Relaxed structures: TiCoSi

In TiCoSi, one Ti atom in 9 was replaced by V, Mn or Ta. All runs used one cell of 27 atoms, in which the atoms and the lattice relaxed.

V substituting for Ti in TiCoSi (P-62m), 1 in 9, spin-polarized, relaxed in r2SCAN:
27
Lattice="-3.0097 5.1634 3.6646 -3.0097 -5.1634 3.6646 6.0186 0 3.6639" pbc="T T T"
Co -1.473 0 1.809
Co 0.723 -1.279 1.851
Co 0.723 1.279 1.851
Ti -1.329 -2.259 3.674
Si -0.028 0 3.662
Ti 2.576 0 3.673
Ti -1.329 2.259 3.674
Si -0.002 -3.471 5.487
Si -3.024 -1.673 5.52
Si 3.003 -1.74 5.483
Co 0.732 -1.266 5.482
Co -1.435 0 5.517
Co 0.732 1.266 5.482
Si -3.024 1.673 5.52
Si 3.003 1.74 5.483
Si -0.002 3.471 5.487
Ti 1.705 -2.933 7.332
Ti -1.304 -2.204 7.316
Si -5.95 0 7.338
Si 0.053 0 7.323
Ti 2.639 0 7.292
Ti -1.304 2.204 7.316
Ti 1.705 2.933 7.332
V -3.46 0 7.355
Co 0.738 -1.254 9.157
Co -1.436 0 9.166
Co 0.738 1.254 9.157

V substituting for Ti in TiCoSi (P-62m), 1 in 9, spin-polarized, relaxed in PBEsol:
27
Lattice="-2.9884 5.1295 3.6604 -2.9884 -5.1295 3.6604 5.9768 0 3.6604" pbc="T T T"
Co 0.714 -1.254 1.848
Co -1.457 0 1.803
Co 0.714 1.254 1.848
Ti -1.312 -2.245 3.674
Si -0.039 0 3.662
Ti 2.552 0 3.678
Ti -1.312 2.245 3.674
Si -0.003 -3.456 5.48
Si -2.998 -1.672 5.513
Si 2.988 -1.726 5.48
Co 0.726 -1.257 5.475
Co -1.429 0 5.52
Co 0.726 1.257 5.475
Si -2.998 1.672 5.513
Si 2.988 1.726 5.48
Si -0.003 3.456 5.48
Ti 1.694 -2.912 7.318
Ti -1.29 -2.185 7.312
Si -5.927 0 7.324
V -3.439 0 7.333
Si 0.056 0 7.313
Ti 2.623 0 7.295
Ti -1.29 2.185 7.312
Ti 1.694 2.912 7.318
Co 0.735 -1.24 9.147
Co -1.423 0 9.145
Co 0.735 1.24 9.147

Mn substituting for Ti in TiCoSi (P-62m), 1 in 9, spin-polarized, relaxed in r2SCAN:
27
Lattice="-3.0016 5.1576 3.6776 -3.0016 -5.1576 3.6776 5.9998 0 3.6748" pbc="T T T"
Co 0.724 -1.268 1.849
Co -1.466 0 1.831
Co 0.724 1.268 1.849
Ti -1.329 -2.268 3.687
Si -0.032 0 3.681
Ti 2.573 0 3.703
Ti -1.329 2.268 3.687
Si 0.002 -3.475 5.511
Si -3.012 -1.674 5.529
Si 2.998 -1.738 5.505
Co 0.727 -1.262 5.502
Co -1.443 0 5.542
Co 0.727 1.262 5.502
Si -3.012 1.674 5.529
Si 2.998 1.738 5.505
Si 0.002 3.475 5.511
Ti -1.298 -2.22 7.341
Si 0.05 0 7.349
Ti 2.629 0 7.309
Ti -1.298 2.22 7.341
Ti 1.695 -2.924 7.356
Si -5.967 0 7.355
Mn -3.435 0 7.372
Ti 1.695 2.924 7.356
Co 0.737 -1.255 9.192
Co -1.443 0 9.176
Co 0.737 1.255 9.192

Mn substituting for Ti in TiCoSi (P-62m), 1 in 9, spin-polarized, relaxed in PBEsol:
27
Lattice="-2.9902 5.1151 3.6541 -2.9902 -5.1151 3.6541 5.9789 0 3.653" pbc="T T T"
Co -1.463 0 1.804
Co 0.714 -1.258 1.852
Co 0.714 1.258 1.852
Ti -1.327 -2.26 3.67
Si -0.063 0 3.667
Ti 2.532 0 3.701
Ti -1.327 2.26 3.67
Si -0.004 -3.478 5.465
Si 2.99 -1.736 5.467
Si -3.004 -1.647 5.504
Co 0.723 -1.264 5.46
Co -1.439 0 5.534
Co 0.723 1.264 5.46
Si -3.004 1.647 5.504
Si 2.99 1.736 5.467
Si -0.004 3.478 5.465
Ti 1.694 -2.915 7.302
Ti -1.281 -2.175 7.291
Si -5.91 0 7.312
Mn -3.443 0 7.312
Si 0.076 0 7.297
Ti 2.631 0 7.25
Ti -1.281 2.175 7.291
Ti 1.694 2.915 7.302
Co 0.745 -1.235 9.135
Co -1.42 0 9.113
Co 0.745 1.235 9.135

Ta substituting for Ti in TiCoSi (P-62m), 1 in 9, relaxed in r2SCAN:
27
Lattice="-2.9887 5.1833 3.7036 -2.9887 -5.1833 3.7036 5.9776 0 3.7037" pbc="T T T"
Co 0.726 -1.249 1.842
Co 0.726 1.249 1.842
Co -1.454 0 1.862
Ti -1.284 -2.233 3.691
Si 0.014 0 3.703
Ti 2.61 0 3.7
Si 5.913 0 3.704
Ti -1.284 2.233 3.691
Si -2.973 -1.748 5.543
Si -2.973 1.748 5.543
Si -0.007 -3.437 5.567
Si 2.991 -1.726 5.556
Co 0.727 -1.257 5.553
Co -1.447 0 5.565
Co 0.727 1.257 5.553
Si 2.991 1.726 5.556
Si -0.007 3.437 5.567
Ti 1.685 -2.913 7.405
Ti -1.296 -2.242 7.421
Ta -3.426 0 7.401
Si 0.019 0 7.409
Ti 2.608 0 7.416
Ti -1.296 2.242 7.421
Ti 1.685 2.913 7.405
Co -1.458 0 9.242
Co 0.73 -1.254 9.271
Co 0.73 1.254 9.271

Ta substituting for Ti in TiCoSi (P-62m), 1 in 9, relaxed in PBEsol:
27
Lattice="-2.9813 5.1722 3.6806 -2.9813 -5.1722 3.6806 5.9628 0 3.6807" pbc="T T T"
Co 0.723 -1.245 1.83
Co 0.723 1.245 1.83
Co -1.452 0 1.853
Ti -1.275 -2.222 3.667
Si 0.014 0 3.68
Ti 2.598 0 3.678
Si 5.89 0 3.68
Ti -1.275 2.222 3.667
Si -0.007 -3.428 5.534
Si -2.963 -1.744 5.507
Si 2.984 -1.723 5.521
Co 0.726 -1.253 5.517
Co -1.441 0 5.533
Co 0.726 1.253 5.517
Si -2.963 1.744 5.507
Si 2.984 1.723 5.521
Si -0.007 3.428 5.534
Ti 1.684 -2.91 7.36
Ti -1.29 -2.227 7.376
Ta -3.431 0 7.355
Si 0.025 0 7.364
Ti 2.599 0 7.369
Ti -1.29 2.227 7.376
Ti 1.684 2.91 7.36
Co 0.728 -1.251 9.216
Co -1.454 0 9.178
Co 0.728 1.251 9.216

Ta substituting for Ti in TiCoSi (P-62m), 1 in 9, relaxed in r2SCAN+SOC:
27
Lattice="-2.9898 5.1849 3.7016 -2.9898 -5.1849 3.7016 5.9797 0 3.7018" pbc="T T T"
Co 0.727 -1.25 1.841
Co 0.727 1.25 1.841
Co -1.455 0 1.861
Ti -1.284 -2.233 3.689
Si 0.013 0 3.701
Ti 2.609 0 3.698
Si 5.914 0 3.701
Ti -1.284 2.233 3.689
Si -2.974 -1.748 5.54
Co 0.728 -1.258 5.549
Co 0.728 1.258 5.549
Si -2.974 1.748 5.54
Si -0.006 -3.439 5.564
Si 2.992 -1.727 5.553
Co -1.448 0 5.563
Si 2.992 1.727 5.553
Si -0.006 3.439 5.564
Ti 1.686 -2.914 7.402
Ti -1.296 -2.241 7.417
Ta -3.43 0 7.397
Si 0.021 0 7.406
Ti 2.609 0 7.412
Ti -1.296 2.241 7.417
Ti 1.686 2.914 7.402
Co -1.459 0 9.235
Co 0.731 -1.255 9.267
Co 0.731 1.255 9.267
